Relaxed structures: TiCl2

Hydrostatic pressure was applied to TiCl2. The atoms and the lattice relaxed at each pressure.

TiCl2 (P-3m1), spin-polarized, unstable to distortion according to a learned potential, relaxed in PBE+D3(BJ):
{"group": "P-3m1", "cell": {"a": 3.244, "c": 6.259}, "sites": [["Cl", "2d", "1/3", "2/3", 0.2552], ["Ti", "1a", 0, 0, 0]]}

TiCl2 (P-3m1), at 0.5 GPa, spin-polarized, relaxed in PBE+D3(BJ):
{"group": "P-3m1", "cell": {"a": 3.234, "c": 6.197}, "sites": [["Cl", "2d", "1/3", "2/3", 0.2579], ["Ti", "1a", 0, 0, 0]]}

TiCl2 (P-3m1), at 1 GPa, relaxed in PBE+D3(BJ):
{"group": "P-3m1", "cell": {"a": 3.224, "c": 6.147}, "sites": [["Cl", "2d", "1/3", "2/3", 0.2603], ["Ti", "1a", 0, 0, 0]]}

TiCl2 (P-3m1), at 1.5 GPa, relaxed in PBE+D3(BJ):
{"group": "P-3m1", "cell": {"a": 3.215, "c": 6.104}, "sites": [["Cl", "2d", "1/3", "2/3", 0.2622], ["Ti", "1a", 0, 0, 0]]}
